Relaxed structures: RuCuAl3

One point defect at a time was put into RuCuAl3: H interstitial; O interstitial. The perfect cell has 25 atoms. Its lattice was held, and the atoms relaxed.

A neutral H interstitial in RuCuAl3 (I4mm), 25-atom cell, relaxed in r2SCAN (VASP):
26
Lattice="-6.2451 3.1226 0 -3.1226 -6.2451 0 4.6839 1.5613 6.9339" pbc="T T T"
Ru -1.573 -4.7 1.394
Ru -1.551 -1.567 1.387
Ru -4.692 -1.536 1.386
Ru -1.59 1.56 1.394
Ru -4.679 1.564 1.452
Al -3.148 -3.124 2.648
Al -6.272 0.014 2.649
Al -3.127 -0.028 2.643
Al -6.238 -3.109 2.66
Al -0.005 0.004 2.664
Al 1.576 -1.557 4.205
Al -4.75 -1.504 4.176
Al -1.571 -1.548 4.201
Al -1.612 1.482 4.176
Al 1.584 1.572 4.2
Cu -3.25 -3.124 5.175
Cu 0.033 0.034 5.443
Cu -3.056 3.091 5.439
Cu -0.027 -3.062 5.459
Cu -3.177 -0.058 5.458
H 0.289 3.111 6.757
Al 1.51 -4.647 6.913
Al 1.561 -1.558 6.912
Al -1.523 -1.503 6.91
Al -1.606 1.512 6.902
Al 1.616 1.51 6.897

A neutral H interstitial in RuCuAl3 (I4mm), 25-atom cell, relaxed in PBEsol (VASP):
26
Lattice="-6.2554 3.1277 0 -3.1277 -6.2554 0 4.6915 1.5638 6.9071" pbc="T T T"
Ru -1.575 -4.709 1.386
Ru -1.552 -1.57 1.379
Ru -4.7 -1.537 1.38
Ru -1.594 1.561 1.387
Ru -4.687 1.567 1.457
Al -6.246 -3.112 2.648
Al -3.153 -3.13 2.631
Al -6.285 0.012 2.638
Al -3.13 -0.03 2.63
Al -0.008 0.006 2.653
Al -1.575 -1.554 4.187
Al 1.578 -1.558 4.191
Al -4.757 -1.504 4.159
Al -1.619 1.483 4.159
Al 1.585 1.574 4.185
Cu -3.261 -3.132 5.147
Cu -0.026 -3.07 5.444
Cu -3.181 -0.059 5.442
Cu 0.029 0.037 5.426
Cu -3.056 3.099 5.422
H 0.287 3.118 6.729
Al 1.521 -4.662 6.887
Al 1.564 -1.56 6.883
Al -1.526 -1.508 6.883
Al -1.601 1.522 6.875
Al 1.617 1.513 6.869

A neutral O interstitial in RuCuAl3 (I4mm), 25-atom cell, relaxed in r2SCAN (VASP):
26
Lattice="-6.2451 3.1226 0 -3.1226 -6.2451 0 4.6839 1.5613 6.9339" pbc="T T T"
Al -6.209 3.101 0.012
Al -3.162 0.134 0.074
Ru -4.612 -4.696 1.399
Ru -7.762 -1.558 1.394
Ru -4.614 -1.528 1.385
Ru -1.499 -1.544 1.488
Ru -4.649 1.571 1.459
Al -6.216 -3.111 2.485
Al -3.066 -3.077 2.62
Al -6.207 -0.045 2.66
Al -3.063 0.008 2.722
Al 0.065 0.027 2.693
O -2.523 3.076 4.144
Al -1.658 -4.564 4.228
Al 1.523 -1.662 4.241
Al -4.664 -1.589 4.226
Al -1.453 -1.551 4.209
Al -1.454 1.582 4.234
Cu -0.01 -3.239 5.466
Cu -3.03 -2.968 5.535
Cu -3.045 -0.007 5.453
Cu 0.148 0.012 5.47
Cu 2.772 0.13 5.843
Al 1.578 -1.646 6.927
Al -1.444 -1.519 6.874
Al -1.535 1.604 6.925

A neutral O interstitial in RuCuAl3 (I4mm), 25-atom cell, relaxed in PBEsol (VASP):
26
Lattice="-6.2554 3.1277 0 -3.1277 -6.2554 0 4.6915 1.5638 6.9071" pbc="T T T"
Al -6.217 3.104 0.009
Al -3.17 0.142 0.069
Ru -4.62 -4.706 1.391
Ru -7.778 -1.558 1.386
Ru -4.62 -1.528 1.378
Ru -4.661 1.574 1.445
Ru -1.503 -1.547 1.491
Al -6.226 -3.116 2.457
Al -3.078 -3.088 2.621
Al -6.211 -0.041 2.651
Al -3.07 0.01 2.709
Al 0.066 0.028 2.681
O -2.564 3.075 4.138
Al -1.63 -4.586 4.208
Al -4.673 -1.596 4.207
Al -1.454 -1.551 4.192
Al 1.548 -1.639 4.222
Al -1.464 1.578 4.22
Cu 0.007 -3.235 5.447
Cu -3.062 -0.008 5.438
Cu -3.042 -2.99 5.503
Cu 0.158 0.019 5.455
Cu 2.786 0.126 5.848
Al -1.449 -1.517 6.834
Al 1.574 -1.65 6.905
Al -1.543 1.605 6.897
